Relaxed structures: Ta5Nb3C2N2

One point defect at a time was put into Ta5Nb3C2N2: C vacancy (site 2 of 2); Ta vacancy (site 3 of 5). The perfect cell has 48 atoms. Its lattice was held, and the atoms relaxed.

Ta5Nb3C2N2 (P3m1), relaxed in r2SCAN:
{"group": "P3m1", "cell": {"a": 3.113, "c": 19.576}, "sites": [["C", "1a", 0, 0, 0.001], ["C", "1a", 0, 0, 0.5003], ["N", "1a", 0, 0, 0.2492], ["N", "1a", 0, 0, 0.7513], ["Nb", "1b", "1/3", "2/3", 0.4357], ["Nb", "1b", "1/3", "2/3", 0.6877], ["Nb", "1b", "1/3", "2/3", 0.9362], ["Ta", "1b", "1/3", "2/3", 0.1866], ["Ta", "1c", "2/3", "1/3", 0.0642], ["Ta", "1c", "2/3", "1/3", 0.3119], ["Ta", "1c", "2/3", "1/3", 0.5633], ["Ta", "1c", "2/3", "1/3", 0.8127]]}

Ta5Nb3C2N2 (P3m1), relaxed in PBEsol:
{"group": "P3m1", "cell": {"a": 3.1, "c": 19.431}, "sites": [["C", "1a", 0, 0, 0.4998], ["C", "1a", 0, 0, 0.9994], ["N", "1a", 0, 0, 0.2492], ["N", "1a", 0, 0, 0.7506], ["Nb", "1b", "1/3", "2/3", 0.0636], ["Nb", "1b", "1/3", "2/3", 0.3116], ["Nb", "1b", "1/3", "2/3", 0.564], ["Ta", "1b", "1/3", "2/3", 0.8127], ["Ta", "1c", "2/3", "1/3", 0.188], ["Ta", "1c", "2/3", "1/3", 0.4367], ["Ta", "1c", "2/3", "1/3", 0.6884], ["Ta", "1c", "2/3", "1/3", 0.9361]]}

Ta5Nb3C2N2 (P3m1), relaxed in r2SCAN+SOC:
{"group": "P3m1", "cell": {"a": 3.112, "c": 19.571}, "sites": [["C", "1a", 0, 0, 0.4997], ["C", "1a", 0, 0, 0.999], ["N", "1a", 0, 0, 0.2487], ["N", "1a", 0, 0, 0.7508], ["Nb", "1b", "1/3", "2/3", 0.0638], ["Nb", "1b", "1/3", "2/3", 0.3123], ["Nb", "1b", "1/3", "2/3", 0.5644], ["Ta", "1b", "1/3", "2/3", 0.8134], ["Ta", "1c", "2/3", "1/3", 0.1873], ["Ta", "1c", "2/3", "1/3", 0.4367], ["Ta", "1c", "2/3", "1/3", 0.6881], ["Ta", "1c", "2/3", "1/3", 0.9358]]}

A neutral C vacancy (site 2 of 2) in Ta5Nb3C2N2 (P3m1), 48-atom cell, relaxed in r2SCAN:
{"group": "P3m1", "cell": {"a": 6.226, "c": 19.576}, "sites": [["C", "1a", 0, 0, 0.999], ["C", "3d", 0, 0.5, 0.4997], ["C", "3d", 0, 0.5, 0.999], ["N", "1a", 0, 0, 0.2488], ["N", "1a", 0, 0, 0.7507], ["N", "3d", 0.0016, 0.5008, 0.2491], ["N", "3d", 0.5007, 0.0014, 0.7503], ["Nb", "1c", "2/3", "1/3", 0.0638], ["Nb", "1c", "2/3", "1/3", 0.3124], ["Nb", "1c", "2/3", "1/3", 0.5638], ["Nb", "3d", 0.1666, 0.3331, 0.3123], ["Nb", "3d", 0.1666, 0.3332, 0.0636], ["Nb", "3d", 0.169, 0.3381, 0.5652], ["Ta", "1b", "1/3", "2/3", 0.1873], ["Ta", "1b", "1/3", "2/3", 0.4373], ["Ta", "1b", "1/3", "2/3", 0.6872], ["Ta", "1b", "1/3", "2/3", 0.9359], ["Ta", "1c", "2/3", "1/3", 0.8136], ["Ta", "3d", 0.1669, 0.3337, 0.8131], ["Ta", "3d", 0.3327, 0.1663, 0.6879], ["Ta", "3d", 0.3333, 0.1667, 0.9359], ["Ta", "3d", 0.3338, 0.1669, 0.1877], ["Ta", "3d", 0.3366, 0.1683, 0.4362]]}

A neutral C vacancy (site 2 of 2) in Ta5Nb3C2N2 (P3m1), 48-atom cell, relaxed in PBEsol:
{"group": "P3m1", "cell": {"a": 6.2, "c": 19.431}, "sites": [["C", "1a", 0, 0, 0.9994], ["C", "3d", 0, 0.5, 0.4998], ["C", "3d", 0, 0.5, 0.9994], ["N", "1a", 0, 0, 0.2492], ["N", "1a", 0, 0, 0.7505], ["N", "3d", 0.0011, 0.5005, 0.2495], ["N", "3d", 0.5004, 0.0007, 0.7502], ["Nb", "1c", "2/3", "1/3", 0.0636], ["Nb", "1c", "2/3", "1/3", 0.312], ["Nb", "1c", "2/3", "1/3", 0.5635], ["Nb", "3d", 0.1665, 0.333, 0.3117], ["Nb", "3d", 0.1666, 0.3333, 0.0635], ["Nb", "3d", 0.169, 0.338, 0.5649], ["Ta", "1b", "1/3", "2/3", 0.1879], ["Ta", "1b", "1/3", "2/3", 0.4372], ["Ta", "1b", "1/3", "2/3", 0.6874], ["Ta", "1b", "1/3", "2/3", 0.9361], ["Ta", "1c", "2/3", "1/3", 0.8129], ["Ta", "3d", 0.1668, 0.3337, 0.8125], ["Ta", "3d", 0.3327, 0.1664, 0.6881], ["Ta", "3d", 0.3333, 0.1667, 0.9362], ["Ta", "3d", 0.3337, 0.1669, 0.1882], ["Ta", "3d", 0.3365, 0.1683, 0.4361]]}

A neutral C vacancy (site 2 of 2) in Ta5Nb3C2N2 (P3m1), 48-atom cell, relaxed in r2SCAN+SOC:
{"group": "P3m1", "cell": {"a": 6.224, "c": 19.571}, "sites": [["C", "1a", 0, 0, 0.999], ["C", "3d", 0, 0.5, 0.4997], ["C", "3d", 0, 0.5, 0.999], ["N", "1a", 0, 0, 0.2488], ["N", "1a", 0, 0, 0.7507], ["N", "3d", 0.0014, 0.5007, 0.2491], ["N", "3d", 0.5007, 0.0014, 0.7503], ["Nb", "1c", "2/3", "1/3", 0.0638], ["Nb", "1c", "2/3", "1/3", 0.3125], ["Nb", "1c", "2/3", "1/3", 0.5637], ["Nb", "3d", 0.1666, 0.3332, 0.3124], ["Nb", "3d", 0.1666, 0.3333, 0.0637], ["Nb", "3d", 0.1689, 0.3378, 0.5652], ["Ta", "1b", "1/3", "2/3", 0.1873], ["Ta", "1b", "1/3", "2/3", 0.4374], ["Ta", "1b", "1/3", "2/3", 0.6872], ["Ta", "1b", "1/3", "2/3", 0.9358], ["Ta", "1c", "2/3", "1/3", 0.8137], ["Ta", "3d", 0.1669, 0.3337, 0.8131], ["Ta", "3d", 0.3327, 0.1664, 0.6879], ["Ta", "3d", 0.3333, 0.1667, 0.9359], ["Ta", "3d", 0.3338, 0.1669, 0.1877], ["Ta", "3d", 0.3364, 0.1682, 0.4362]]}

A neutral Ta vacancy (site 3 of 5) in Ta5Nb3C2N2 (P3m1), 48-atom cell, relaxed in r2SCAN:
{"group": "P3m1", "cell": {"a": 6.226, "c": 19.576}, "sites": [["C", "1c", "2/3", "1/3", 0.5018], ["C", "1c", "2/3", "1/3", 0.9989], ["C", "3d", 0.1663, 0.3326, 0.9987], ["C", "3d", 0.1671, 0.3342, 0.4998], ["N", "1c", "2/3", "1/3", 0.2488], ["N", "1c", "2/3", "1/3", 0.7493], ["N", "3d", 0.1668, 0.3337, 0.2489], ["N", "3d", 0.1712, 0.3424, 0.7504], ["Nb", "1b", "1/3", "2/3", 0.0634], ["Nb", "1b", "1/3", "2/3", 0.3124], ["Nb", "1b", "1/3", "2/3", 0.5665], ["Nb", "3d", 0.3297, 0.1648, 0.5645], ["Nb", "3d", 0.3333, 0.1666, 0.3123], ["Nb", "3d", 0.3333, 0.1666, 0.0637], ["Ta", "1a", 0, 0, 0.1876], ["Ta", "1a", 0, 0, 0.4364], ["Ta", "1a", 0, 0, 0.9355], ["Ta", "1b", "1/3", "2/3", 0.8172], ["Ta", "3d", 0.0039, 0.502, 0.6888], ["Ta", "3d", 0.3284, 0.1642, 0.8104], ["Ta", "3d", 0.5, 0, 0.1875], ["Ta", "3d", 0.5002, 0.0003, 0.4375], ["Ta", "3d", 0.5004, 0.0007, 0.9356]]}

A neutral Ta vacancy (site 3 of 5) in Ta5Nb3C2N2 (P3m1), 48-atom cell, relaxed in PBEsol:
{"group": "P3m1", "cell": {"a": 6.2, "c": 19.431}, "sites": [["C", "1c", "2/3", "1/3", 0.5018], ["C", "1c", "2/3", "1/3", 0.9993], ["C", "3d", 0.1663, 0.3327, 0.9991], ["C", "3d", 0.1671, 0.3342, 0.5], ["N", "1c", "2/3", "1/3", 0.2493], ["N", "1c", "2/3", "1/3", 0.7492], ["N", "3d", 0.1668, 0.3336, 0.2493], ["N", "3d", 0.17, 0.34, 0.7497], ["Nb", "1b", "1/3", "2/3", 0.0633], ["Nb", "1b", "1/3", "2/3", 0.3117], ["Nb", "1b", "1/3", "2/3", 0.5659], ["Nb", "3d", 0.3304, 0.1652, 0.5641], ["Nb", "3d", 0.3332, 0.1666, 0.3116], ["Nb", "3d", 0.3333, 0.1666, 0.0636], ["Ta", "1a", 0, 0, 0.1883], ["Ta", "1a", 0, 0, 0.4365], ["Ta", "1a", 0, 0, 0.9358], ["Ta", "1b", "1/3", "2/3", 0.8165], ["Ta", "3d", 0, 0.5, 0.1881], ["Ta", "3d", 0.0047, 0.5024, 0.6892], ["Ta", "3d", 0.3285, 0.1643, 0.8099], ["Ta", "3d", 0.5001, 0.0003, 0.4374], ["Ta", "3d", 0.5004, 0.0007, 0.9359]]}

A neutral Ta vacancy (site 3 of 5) in Ta5Nb3C2N2 (P3m1), 48-atom cell, relaxed in r2SCAN+SOC:
{"group": "P3m1", "cell": {"a": 6.224, "c": 19.571}, "sites": [["C", "1c", "2/3", "1/3", 0.5018], ["C", "1c", "2/3", "1/3", 0.9988], ["C", "3d", 0.1663, 0.3327, 0.9986], ["C", "3d", 0.1671, 0.3342, 0.4998], ["N", "1c", "2/3", "1/3", 0.2488], ["N", "1c", "2/3", "1/3", 0.7493], ["N", "3d", 0.1668, 0.3337, 0.2488], ["N", "3d", 0.1711, 0.3421, 0.7503], ["Nb", "1b", "1/3", "2/3", 0.0634], ["Nb", "1b", "1/3", "2/3", 0.3124], ["Nb", "1b", "1/3", "2/3", 0.5665], ["Nb", "3d", 0.33, 0.165, 0.5645], ["Nb", "3d", 0.3332, 0.1666, 0.0637], ["Nb", "3d", 0.3332, 0.1666, 0.3124], ["Ta", "1a", 0, 0, 0.1876], ["Ta", "1a", 0, 0, 0.4364], ["Ta", "1a", 0, 0, 0.9354], ["Ta", "1b", "1/3", "2/3", 0.8171], ["Ta", "3d", 0.0039, 0.502, 0.6888], ["Ta", "3d", 0.3285, 0.1642, 0.8104], ["Ta", "3d", 0.5, 0, 0.1874], ["Ta", "3d", 0.5002, 0.0003, 0.4376], ["Ta", "3d", 0.5004, 0.0008, 0.9356]]}
